Relaxed structures: Al6P4SbAs

Films of Al6P4SbAs with (010) faces were cut to different thicknesses. Each has the bulk's composition, and bare surfaces. Indices refer to the conventional cell of the ordered crystal (Cm). The in-plane lattice was held at the bulk's, and all atoms relaxed.

The (010) surface of Al6P4SbAs (Cm), 6.0 Å film, relaxed in PBEsol (VASP):
12
Lattice="6.8752 0.0007 0 -2.2869 6.4844 0 0 0 17.3191" pbc="T T F"
P -0.022 2.43 6.486
P 2.29 5.698 6.486
Al 2.041 3.422 6.923
Al 6.656 0.156 7.049
Sb 3.632 2.296 8.66
Al -0.759 3.095 8.66
As -0.978 5.558 8.66
Al 1.418 6.171 8.66
Al 6.656 0.156 10.27
Al 2.041 3.422 10.396
P -0.022 2.43 10.833
P 2.29 5.698 10.833

The (010) surface of Al6P4SbAs (Cm), 11.9 Å film, relaxed in PBEsol (VASP):
24
Lattice="6.8752 0.0007 0 -2.2869 6.4844 0 0 0 23.2761" pbc="T T F"
P 2.248 5.727 6.436
P -0.072 2.462 6.5
Al 1.971 3.478 6.977
Al 6.566 0.208 7.125
Al 1.297 6.259 8.532
Al -0.878 3.176 8.606
Sb 3.534 2.364 8.713
As -1.062 5.618 8.692
P 2.365 5.625 10.581
P 0.073 2.385 10.671
Al -2.253 6.456 10.721
Al 2.288 3.258 10.869
Al 3.432 0.016 12.407
Al -1.11 3.214 12.555
P -1.07 5.627 12.605
P 3.508 2.383 12.695
As 0.081 2.376 14.584
Sb 2.39 5.606 14.563
Al 2.44 3.016 14.744
Al -2.021 6.418 14.67
Al 5.423 3.45 16.151
Al 3.114 0.235 16.299
P 3.392 2.485 16.84
P -1.215 5.704 16.776

The (010) surface of Al6P4SbAs (Cm), 17.9 Å film, relaxed in PBEsol (VASP):
36
Lattice="6.8752 0.0007 0 -2.2869 6.4844 0 0 0 29.2331" pbc="T T F"
P 2.221 5.749 6.442
P -0.099 2.48 6.506
Al 1.945 3.496 6.964
Al 6.543 0.224 7.128
Al 1.273 6.274 8.543
Al -0.898 3.191 8.617
Sb 3.513 2.38 8.687
As -1.086 5.633 8.696
P 2.339 5.644 10.596
P 0.048 2.401 10.686
Al -2.278 6.472 10.722
Al 2.264 3.275 10.833
Al 3.412 0.026 12.435
P 3.5 2.394 12.636
Al -1.126 3.227 12.585
P -1.089 5.635 12.6
As 0.04 2.405 14.617
Al 2.395 3.054 14.617
Sb 2.323 5.652 14.617
Al -2.076 6.449 14.617
P 3.5 2.394 16.597
Al -1.126 3.227 16.649
P -1.089 5.635 16.633
Al 3.412 0.026 16.799
Al 2.264 3.275 18.4
P 0.048 2.401 18.547
Al -2.278 6.472 18.511
P 2.339 5.644 18.637
Sb 3.513 2.38 20.546
As -1.086 5.633 20.537
Al -0.898 3.191 20.616
Al 1.273 6.274 20.69
Al 6.543 0.224 22.105
Al 1.945 3.496 22.27
P -0.099 2.48 22.727
P 2.221 5.749 22.791
